Relaxed structures: Ga6Al2N7P

The amount of As in Ga6Al2N7P was varied, by putting it in place of one N atom (site 3 of 7) in cells of 64 and 16 atoms. In each cell the atoms and the lattice relaxed.

Ga6Al2N7P (P3m1), relaxed in r2SCAN+SOC:
{"group": "P3m1", "cell": {"a": 3.234, "c": 21.346}, "sites": [["Al", "1b", "1/3", "2/3", 0.2729], ["Al", "1b", "1/3", "2/3", 0.5077], ["Ga", "1b", "1/3", "2/3", 0.7456], ["Ga", "1b", "1/3", "2/3", 0.9867], ["Ga", "1c", "2/3", "1/3", 0.1068], ["Ga", "1c", "2/3", "1/3", 0.39], ["Ga", "1c", "2/3", "1/3", 0.6251], ["Ga", "1c", "2/3", "1/3", 0.8661], ["N", "1b", "1/3", "2/3", 0.4185], ["N", "1b", "1/3", "2/3", 0.6535], ["N", "1b", "1/3", "2/3", 0.8952], ["N", "1c", "2/3", "1/3", 0.016], ["N", "1c", "2/3", "1/3", 0.2973], ["N", "1c", "2/3", "1/3", 0.5326], ["N", "1c", "2/3", "1/3", 0.7742], ["P", "1b", "1/3", "2/3", 0.1617]]}

Ga6Al2N7P (P3m1), relaxed in HSE06:
{"group": "P3m1", "cell": {"a": 3.234, "c": 21.318}, "sites": [["Al", "1b", "1/3", "2/3", 0.2728], ["Al", "1b", "1/3", "2/3", 0.5076], ["Ga", "1b", "1/3", "2/3", 0.7456], ["Ga", "1b", "1/3", "2/3", 0.9868], ["Ga", "1c", "2/3", "1/3", 0.1069], ["Ga", "1c", "2/3", "1/3", 0.3901], ["Ga", "1c", "2/3", "1/3", 0.6251], ["Ga", "1c", "2/3", "1/3", 0.8661], ["N", "1b", "1/3", "2/3", 0.4185], ["N", "1b", "1/3", "2/3", 0.6535], ["N", "1b", "1/3", "2/3", 0.8951], ["N", "1c", "2/3", "1/3", 0.0158], ["N", "1c", "2/3", "1/3", 0.2975], ["N", "1c", "2/3", "1/3", 0.5327], ["N", "1c", "2/3", "1/3", 0.7742], ["P", "1b", "1/3", "2/3", 0.1618]]}

As substituting for N (site 3 of 7) in Ga6Al2N7P (P3m1), 3.57% As, relaxed in r2SCAN:
{"group": "P3m1", "cell": {"a": 6.529, "c": 21.515}, "sites": [["Al", "1b", "1/3", "2/3", 0.2685], ["Al", "1b", "1/3", "2/3", 0.5062], ["Al", "3d", 0.3318, 0.1659, 0.2708], ["Al", "3d", 0.3713, 0.1857, 0.5012], ["As", "1a", 0, 0, 0.537], ["Ga", "1a", 0, 0, 0.1064], ["Ga", "1a", 0, 0, 0.3893], ["Ga", "1a", 0, 0, 0.6425], ["Ga", "1a", 0, 0, 0.8676], ["Ga", "1b", "1/3", "2/3", 0.7469], ["Ga", "1b", "1/3", "2/3", 0.9883], ["Ga", "3d", 0.0017, 0.5009, 0.8687], ["Ga", "3d", 0.0032, 0.5016, 0.3848], ["Ga", "3d", 0.3331, 0.1666, 0.9875], ["Ga", "3d", 0.3395, 0.1697, 0.7502], ["Ga", "3d", 0.501, 0.002, 0.1064], ["Ga", "3d", 0.5015, 0.0031, 0.6261], ["N", "1a", 0, 0, 0.0162], ["N", "1a", 0, 0, 0.2959], ["N", "1a", 0, 0, 0.776], ["N", "1b", "1/3", "2/3", 0.4162], ["N", "1b", "1/3", "2/3", 0.6535], ["N", "1b", "1/3", "2/3", 0.8977], ["N", "3d", 0.002, 0.501, 0.2934], ["N", "3d", 0.003, 0.5015, 0.7779], ["N", "3d", 0.333, 0.1665, 0.8967], ["N", "3d", 0.3413, 0.1706, 0.4129], ["N", "3d", 0.3425, 0.1712, 0.6597], ["N", "3d", 0.5004, 0.0007, 0.0162], ["N", "3d", 0.5013, 0.0027, 0.5316], ["P", "1b", "1/3", "2/3", 0.1586], ["P", "3d", 0.3326, 0.1663, 0.1603]]}

As substituting for N (site 3 of 7) in Ga6Al2N7P (P3m1), 3.57% As, relaxed in PBEsol:
{"group": "P3m1", "cell": {"a": 6.52, "c": 21.558}, "sites": [["Al", "1b", "1/3", "2/3", 0.2689], ["Al", "1b", "1/3", "2/3", 0.5067], ["Al", "3d", 0.3316, 0.1658, 0.2716], ["Al", "3d", 0.3725, 0.1863, 0.5012], ["As", "1a", 0, 0, 0.5371], ["Ga", "1a", 0, 0, 0.1057], ["Ga", "1a", 0, 0, 0.3899], ["Ga", "1a", 0, 0, 0.6426], ["Ga", "1a", 0, 0, 0.8673], ["Ga", "1b", "1/3", "2/3", 0.7467], ["Ga", "1b", "1/3", "2/3", 0.9879], ["Ga", "3d", 0.0017, 0.5009, 0.8684], ["Ga", "3d", 0.0035, 0.5017, 0.385], ["Ga", "3d", 0.3331, 0.1665, 0.987], ["Ga", "3d", 0.3396, 0.1698, 0.75], ["Ga", "3d", 0.5013, 0.0026, 0.1057], ["Ga", "3d", 0.5014, 0.0029, 0.626], ["N", "1a", 0, 0, 0.016], ["N", "1a", 0, 0, 0.2964], ["N", "1a", 0, 0, 0.7758], ["N", "1b", "1/3", "2/3", 0.4164], ["N", "1b", "1/3", "2/3", 0.6537], ["N", "1b", "1/3", "2/3", 0.8976], ["N", "3d", 0.0022, 0.5011, 0.2936], ["N", "3d", 0.0032, 0.5016, 0.7778], ["N", "3d", 0.333, 0.1665, 0.8964], ["N", "3d", 0.3414, 0.1707, 0.4128], ["N", "3d", 0.3426, 0.1713, 0.6596], ["N", "3d", 0.5004, 0.0008, 0.016], ["N", "3d", 0.5008, 0.0017, 0.5321], ["P", "1b", "1/3", "2/3", 0.159], ["P", "3d", 0.3325, 0.1663, 0.161]]}

As substituting for N (site 3 of 7) in Ga6Al2N7P (P3m1), 3.57% As, relaxed in r2SCAN+SOC:
{"group": "P3m1", "cell": {"a": 6.529, "c": 21.514}, "sites": [["Al", "1b", "1/3", "2/3", 0.2684], ["Al", "1b", "1/3", "2/3", 0.5062], ["Al", "3d", 0.3318, 0.1659, 0.2708], ["Al", "3d", 0.3714, 0.1857, 0.5012], ["As", "1a", 0, 0, 0.537], ["Ga", "1a", 0, 0, 0.1064], ["Ga", "1a", 0, 0, 0.3893], ["Ga", "1a", 0, 0, 0.6425], ["Ga", "1a", 0, 0, 0.8676], ["Ga", "1b", "1/3", "2/3", 0.7469], ["Ga", "1b", "1/3", "2/3", 0.9883], ["Ga", "3d", 0.0017, 0.5009, 0.8687], ["Ga", "3d", 0.0032, 0.5016, 0.3848], ["Ga", "3d", 0.3331, 0.1666, 0.9875], ["Ga", "3d", 0.3395, 0.1697, 0.7502], ["Ga", "3d", 0.501, 0.0021, 0.1064], ["Ga", "3d", 0.5015, 0.0031, 0.6261], ["N", "1a", 0, 0, 0.0162], ["N", "1a", 0, 0, 0.2959], ["N", "1a", 0, 0, 0.776], ["N", "1b", "1/3", "2/3", 0.4162], ["N", "1b", "1/3", "2/3", 0.6536], ["N", "1b", "1/3", "2/3", 0.8977], ["N", "3d", 0.002, 0.501, 0.2934], ["N", "3d", 0.0031, 0.5015, 0.7779], ["N", "3d", 0.333, 0.1665, 0.8967], ["N", "3d", 0.3413, 0.1706, 0.4129], ["N", "3d", 0.3425, 0.1712, 0.6597], ["N", "3d", 0.5004, 0.0008, 0.0162], ["N", "3d", 0.5013, 0.0027, 0.5316], ["P", "1b", "1/3", "2/3", 0.1586], ["P", "3d", 0.3326, 0.1663, 0.1603]]}

As substituting for N (site 3 of 7) in Ga6Al2N7P (P3m1), 3.57% As, relaxed in HSE06:
{"group": "P3m1", "cell": {"a": 6.531, "c": 21.477}, "sites": [["Al", "1b", "1/3", "2/3", 0.2681], ["Al", "1b", "1/3", "2/3", 0.506], ["Al", "3d", 0.3318, 0.1659, 0.2706], ["Al", "3d", 0.3716, 0.1858, 0.501], ["As", "1a", 0, 0, 0.537], ["Ga", "1a", 0, 0, 0.1066], ["Ga", "1a", 0, 0, 0.3892], ["Ga", "1a", 0, 0, 0.6428], ["Ga", "1a", 0, 0, 0.8678], ["Ga", "1b", "1/3", "2/3", 0.747], ["Ga", "1b", "1/3", "2/3", 0.9886], ["Ga", "3d", 0.0017, 0.5009, 0.8689], ["Ga", "3d", 0.0032, 0.5016, 0.3847], ["Ga", "3d", 0.3331, 0.1666, 0.9877], ["Ga", "3d", 0.3396, 0.1698, 0.7503], ["Ga", "3d", 0.5011, 0.0022, 0.1066], ["Ga", "3d", 0.5015, 0.0031, 0.6261], ["N", "1a", 0, 0, 0.016], ["N", "1a", 0, 0, 0.296], ["N", "1a", 0, 0, 0.776], ["N", "1b", "1/3", "2/3", 0.4161], ["N", "1b", "1/3", "2/3", 0.6536], ["N", "1b", "1/3", "2/3", 0.8977], ["N", "3d", 0.002, 0.501, 0.2934], ["N", "3d", 0.003, 0.5015, 0.778], ["N", "3d", 0.3329, 0.1665, 0.8966], ["N", "3d", 0.3413, 0.1706, 0.4128], ["N", "3d", 0.3424, 0.1712, 0.6597], ["N", "3d", 0.5004, 0.0008, 0.016], ["N", "3d", 0.5014, 0.0029, 0.5317], ["P", "1b", "1/3", "2/3", 0.1584], ["P", "3d", 0.3325, 0.1663, 0.1604]]}

As substituting for N (site 3 of 7) in Ga6Al2N7P (P3m1), 14.3% As, relaxed in r2SCAN:
16
Lattice="1.6676 -2.8883 0 -3.3351 0 0 0 0 -22.2307" pbc="T T T"
Ga -1.668 -0.963 -22.024
N -1.668 -0.963 -20.065
Ga 0 -1.926 -19.486
N 0 -1.926 -17.523
Ga -1.668 -0.963 -16.953
N -1.668 -0.963 -14.983
Ga 0 -1.926 -14.416
As 0 -1.926 -11.97
Al -1.668 -0.963 -10.723
N -1.668 -0.963 -8.839
Ga 0 -1.926 -8.248
N 0 -1.926 -6.29
Al -1.668 -0.963 -5.772
P -1.668 -0.963 -3.415
Ga 0 -1.926 -2.324
N 0 -1.926 -0.373

As substituting for N (site 3 of 7) in Ga6Al2N7P (P3m1), 14.3% As, relaxed in PBEsol:
16
Lattice="1.6566 -2.8692 0 -3.3131 0 0 0 0 -22.451" pbc="T T T"
Ga -1.657 -0.956 -22.234
N -1.657 -0.956 -20.276
Ga 0 -1.913 -19.688
N 0 -1.913 -17.724
Ga -1.657 -0.956 -17.146
N -1.657 -0.956 -15.167
Ga 0 -1.913 -14.604
As 0 -1.913 -12.118
Al -1.657 -0.956 -10.77
N -1.657 -0.956 -8.887
Ga 0 -1.913 -8.301
N 0 -1.913 -6.332
Al -1.657 -0.956 -5.825
P -1.657 -0.956 -3.455
Ga 0 -1.913 -2.318
N 0 -1.913 -0.375

As substituting for N (site 3 of 7) in Ga6Al2N7P (P3m1), 14.3% As, relaxed in r2SCAN+SOC:
16
Lattice="1.6675 -2.8883 0 -3.3351 0 0 0 0 -22.2294" pbc="T T T"
Ga -1.668 -0.963 -22.022
N -1.668 -0.963 -20.064
Ga 0 -1.926 -19.485
N 0 -1.926 -17.522
Ga -1.668 -0.963 -16.952
N -1.668 -0.963 -14.982
Ga 0 -1.926 -14.415
As 0 -1.926 -11.969
Al -1.668 -0.963 -10.723
N -1.668 -0.963 -8.839
Ga 0 -1.926 -8.247
N 0 -1.926 -6.29
Al -1.668 -0.963 -5.772
P -1.668 -0.963 -3.415
Ga 0 -1.926 -2.324
N 0 -1.926 -0.373

As substituting for N (site 3 of 7) in Ga6Al2N7P (P3m1), 14.3% As, relaxed in HSE06:
16
Lattice="1.6668 -2.8869 0 -3.3335 0 0 0 0 -22.2311" pbc="T T T"
Ga -1.667 -0.962 -22.028
N -1.667 -0.962 -20.067
Ga 0 -1.925 -19.494
N 0 -1.925 -17.53
Ga -1.667 -0.962 -16.962
N -1.667 -0.962 -14.992
Ga 0 -1.925 -14.429
As 0 -1.925 -11.97
Al -1.667 -0.962 -10.708
N -1.667 -0.962 -8.83
Ga 0 -1.925 -8.239
N 0 -1.925 -6.287
Al -1.667 -0.962 -5.764
P -1.667 -0.962 -3.414
Ga 0 -1.925 -2.324
N 0 -1.925 -0.368
